Relaxed structures: GeSi5

Hydrostatic pressure was applied to GeSi5. The atoms and the lattice relaxed at each pressure.

GeSi5 (I-4m2), relaxed in r2SCAN (VASP):
{"group": "I-4m2", "cell": {"a": 3.874, "c": 16.395}, "sites": [["Ge", "2a", 0, 0, 0], ["Si", "2d", 0, 0.5, 0.75], ["Si", "4e", 0, 0, 0.3325], ["Si", "4f", 0, 0.5, 0.0855]]}

GeSi5 (I-4m2), relaxed in LDA (GPAW):
{"group": "I-4m2", "cell": {"a": 3.852, "c": 16.286}, "sites": [["Ge", "2a", 0, 0, 0], ["Si", "2d", 0, 0.5, 0.75], ["Si", "4e", 0, 0, 0.3324], ["Si", "4f", 0, 0.5, 0.0856]]}

GeSi5 (I-4m2), relaxed in vdW-DF3-opt2 (Quantum ESPRESSO):
{"group": "I-4m2", "cell": {"a": 3.887, "c": 16.439}, "sites": [["Ge", "2a", 0, 0, 0], ["Si", "2d", 0, 0.5, 0.75], ["Si", "4e", 0, 0, 0.3325], ["Si", "4f", 0, 0.5, 0.0854]]}

GeSi5 (I-4m2), at 1 GPa, relaxed in r2SCAN (VASP):
{"group": "I-4m2", "cell": {"a": 3.86, "c": 16.337}, "sites": [["Ge", "2a", 0, 0, 0], ["Si", "2d", 0, 0.5, 0.75], ["Si", "4e", 0, 0, 0.3325], ["Si", "4f", 0, 0.5, 0.0855]]}

GeSi5 (I-4m2), at 1 GPa, relaxed in LDA (GPAW):
{"group": "I-4m2", "cell": {"a": 3.839, "c": 16.228}, "sites": [["Ge", "2a", 0, 0, 0], ["Si", "2d", 0, 0.5, 0.75], ["Si", "4e", 0, 0, 0.3324], ["Si", "4f", 0, 0.5, 0.0856]]}

GeSi5 (I-4m2), at 1 GPa, relaxed in vdW-DF3-opt2 (Quantum ESPRESSO):
{"group": "I-4m2", "cell": {"a": 3.872, "c": 16.376}, "sites": [["Ge", "2a", 0, 0, 0], ["Si", "2d", 0, 0.5, 0.75], ["Si", "4e", 0, 0, 0.3325], ["Si", "4f", 0, 0.5, 0.0854]]}

GeSi5 (I-4m2), at 2 GPa, relaxed in r2SCAN (VASP):
{"group": "I-4m2", "cell": {"a": 3.847, "c": 16.282}, "sites": [["Ge", "2a", 0, 0, 0], ["Si", "2d", 0, 0.5, 0.75], ["Si", "4e", 0, 0, 0.3325], ["Si", "4f", 0, 0.5, 0.0855]]}

GeSi5 (I-4m2), at 2 GPa, relaxed in LDA (GPAW):
{"group": "I-4m2", "cell": {"a": 3.826, "c": 16.173}, "sites": [["Ge", "2a", 0, 0, 0], ["Si", "2d", 0, 0.5, 0.75], ["Si", "4e", 0, 0, 0.3324], ["Si", "4f", 0, 0.5, 0.0856]]}

GeSi5 (I-4m2), at 2 GPa, relaxed in vdW-DF3-opt2 (Quantum ESPRESSO):
{"group": "I-4m2", "cell": {"a": 3.859, "c": 16.317}, "sites": [["Ge", "2a", 0, 0, 0], ["Si", "2d", 0, 0.5, 0.75], ["Si", "4e", 0, 0, 0.3325], ["Si", "4f", 0, 0.5, 0.0854]]}

GeSi5 (I-4m2), at 3 GPa, relaxed in r2SCAN (VASP):
{"group": "I-4m2", "cell": {"a": 3.835, "c": 16.229}, "sites": [["Ge", "2a", 0, 0, 0], ["Si", "2d", 0, 0.5, 0.75], ["Si", "4e", 0, 0, 0.3325], ["Si", "4f", 0, 0.5, 0.0854]]}

GeSi5 (I-4m2), at 3 GPa, relaxed in PBEsol (VASP):
{"group": "I-4m2", "cell": {"a": 3.832, "c": 16.198}, "sites": [["Ge", "2a", 0, 0, 0], ["Si", "2d", 0, 0.5, 0.75], ["Si", "4e", 0, 0, 0.3325], ["Si", "4f", 0, 0.5, 0.0854]]}

GeSi5 (I-4m2), at 3 GPa, relaxed in LDA (GPAW):
{"group": "I-4m2", "cell": {"a": 3.814, "c": 16.12}, "sites": [["Ge", "2a", 0, 0, 0], ["Si", "2d", 0, 0.5, 0.75], ["Si", "4e", 0, 0, 0.3324], ["Si", "4f", 0, 0.5, 0.0856]]}

GeSi5 (I-4m2), at 3 GPa, relaxed in vdW-DF3-opt2 (Quantum ESPRESSO):
{"group": "I-4m2", "cell": {"a": 3.845, "c": 16.26}, "sites": [["Ge", "2a", 0, 0, 0], ["Si", "2d", 0, 0.5, 0.75], ["Si", "4e", 0, 0, 0.3325], ["Si", "4f", 0, 0.5, 0.0854]]}
